Relaxed structures: NbSiSe

In NbSiSe, a fraction x of the Si atoms was replaced by Ge. Every composition used one cell of 12 atoms with 4 of these sites, and the atoms and the lattice relaxed.

NbSiSe (P4/nmm), relaxed in optPBE-vdW (VASP):
{"group": "P4/nmm", "origin": 2, "cell": {"a": 3.458, "c": 9.636}, "sites": [["Nb", "2c", 0.25, 0.25, 0.7913], ["Se", "2c", 0.25, 0.25, 0.3381], ["Si", "2a", 0.25, 0.75, 0]]}

NbSiSe (P4/nmm), relaxed in HSE06+D3(BJ) (our DFT code):
{"group": "P4/nmm", "origin": 2, "cell": {"a": 3.398, "c": 8.662}, "sites": [["Nb", "2c", 0.25, 0.25, 0.7732], ["Se", "2c", 0.25, 0.25, 0.3594], ["Si", "2a", 0.25, 0.75, 0]]}

NbSiSe (P4/nmm), relaxed in optB88-vdW (CP2K):
{"group": "P4/nmm", "origin": 2, "cell": {"a": 3.463, "c": 9.543}, "sites": [["Nb", "2c", 0.25, 0.25, 0.7893], ["Se", "2c", 0.25, 0.25, 0.3417], ["Si", "2a", 0.25, 0.75, 0]]}

Nb4Si3GeSe4 (I-42m), relaxed in rVV10 (our DFT code):
{"group": "I-42m", "cell": {"a": 4.933, "c": 19.026}, "sites": [["Ge", "2a", 0, 0, 0], ["Nb", "8i", 0.244, 0.244, 0.3934], ["Se", "8i", 0.248, 0.248, 0.1721], ["Si", "2b", 0, 0, 0.5], ["Si", "4c", 0, 0.5, 0]]}

Nb4Si3GeSe4 (I-42m), relaxed in optPBE-vdW (VASP):
{"group": "I-42m", "cell": {"a": 4.924, "c": 19.213}, "sites": [["Ge", "2a", 0, 0, 0], ["Nb", "8i", 0.2447, 0.2447, 0.3947], ["Se", "8i", 0.2483, 0.2483, 0.1694], ["Si", "2b", 0, 0, 0.5], ["Si", "4c", 0, 0.5, 0]]}

Nb2SiGeSe2 (P-4m2), relaxed in r2SCAN+D3(BJ) (our DFT code):
{"group": "P-4m2", "cell": {"a": 3.461, "c": 9.306}, "sites": [["Ge", "1a", 0, 0, 0], ["Nb", "2g", 0, 0.5, 0.2165], ["Se", "2g", 0, 0.5, 0.6556], ["Si", "1b", 0.5, 0.5, 0]]}

Nb2SiGeSe2 (P-4m2), relaxed in rVV10 (our DFT code):
{"group": "P-4m2", "cell": {"a": 3.514, "c": 9.499}, "sites": [["Ge", "1a", 0, 0, 0], ["Nb", "2g", 0, 0.5, 0.215], ["Se", "2g", 0, 0.5, 0.6552], ["Si", "1b", 0.5, 0.5, 0]]}

Nb2SiGeSe2 (P-4m2), relaxed in optPBE-vdW (VASP):
{"group": "P-4m2", "cell": {"a": 3.503, "c": 9.598}, "sites": [["Ge", "1a", 0, 0, 0], ["Nb", "2g", 0, 0.5, 0.212], ["Se", "2g", 0, 0.5, 0.6608], ["Si", "1b", 0.5, 0.5, 0]]}

Nb2SiGeSe2 (P-4m2), relaxed in optB88-vdW (CP2K):
{"group": "P-4m2", "cell": {"a": 3.516, "c": 9.487}, "sites": [["Ge", "1a", 0, 0, 0], ["Nb", "2g", 0, 0.5, 0.2148], ["Se", "2g", 0, 0.5, 0.6567], ["Si", "1b", 0.5, 0.5, 0]]}

Nb4SiGe3Se4 (I-42m), relaxed in rVV10 (our DFT code):
{"group": "I-42m", "cell": {"a": 5.012, "c": 18.9}, "sites": [["Ge", "2a", 0, 0, 0], ["Ge", "4c", 0, 0.5, 0], ["Nb", "8i", 0.2433, 0.2433, 0.6087], ["Se", "8i", 0.2478, 0.2478, 0.8271], ["Si", "2b", 0, 0, 0.5]]}

Nb4SiGe3Se4 (I-42m), relaxed in optPBE-vdW (VASP):
{"group": "I-42m", "cell": {"a": 4.99, "c": 19.138}, "sites": [["Ge", "2a", 0, 0, 0], ["Ge", "4c", 0, 0.5, 0], ["Nb", "8i", 0.2443, 0.2443, 0.6069], ["Se", "8i", 0.2482, 0.2482, 0.8301], ["Si", "2b", 0, 0, 0.5]]}

NbGeSe (P4/nmm), relaxed in r2SCAN+D3(BJ) (our DFT code) (doubtful: the cells may differ in a second way, such as a distortion that only some of them made, so their differences needn't come from the stated change):
{"group": "P4/nmm", "origin": 2, "cell": {"a": 3.59, "c": 8.176}, "sites": [["Ge", "2a", 0.25, 0.75, 0], ["Nb", "2c", 0.25, 0.25, 0.7534], ["Se", "2c", 0.25, 0.25, 0.3755]]}

NbGeSe (P4/nmm), relaxed in rVV10 (our DFT code) (doubtful: the cells may differ in a second way, such as a distortion that only some of them made, so their differences needn't come from the stated change):
{"group": "P4/nmm", "origin": 2, "cell": {"a": 3.662, "c": 8.352}, "sites": [["Ge", "2a", 0.25, 0.75, 0], ["Nb", "2c", 0.25, 0.25, 0.7542], ["Se", "2c", 0.25, 0.25, 0.3756]]}

NbGeSe (P4/nmm), relaxed in optPBE-vdW (VASP) (doubtful: the cells may differ in a second way, such as a distortion that only some of them made, so their differences needn't come from the stated change):
{"group": "P4/nmm", "origin": 2, "cell": {"a": 3.646, "c": 8.288}, "sites": [["Ge", "2a", 0.25, 0.75, 0], ["Nb", "2c", 0.25, 0.25, 0.7537], ["Se", "2c", 0.25, 0.25, 0.3758]]}

NbGeSe (P4/nmm), relaxed in HSE06+D3(BJ) (our DFT code) (doubtful: the cells may differ in a second way, such as a distortion that only some of them made, so their differences needn't come from the stated change):
{"group": "P4/nmm", "origin": 2, "cell": {"a": 3.551, "c": 7.928}, "sites": [["Ge", "2a", 0.25, 0.75, 0], ["Nb", "2c", 0.25, 0.25, 0.7484], ["Se", "2c", 0.25, 0.25, 0.38]]}

NbGeSe (P4/nmm), relaxed in optB88-vdW (CP2K) (doubtful: the cells may differ in a second way, such as a distortion that only some of them made, so their differences needn't come from the stated change):
{"group": "P4/nmm", "origin": 2, "cell": {"a": 3.676, "c": 8.227}, "sites": [["Ge", "2a", 0.25, 0.75, 0], ["Nb", "2c", 0.25, 0.25, 0.7512], ["Se", "2c", 0.25, 0.25, 0.3775]]}
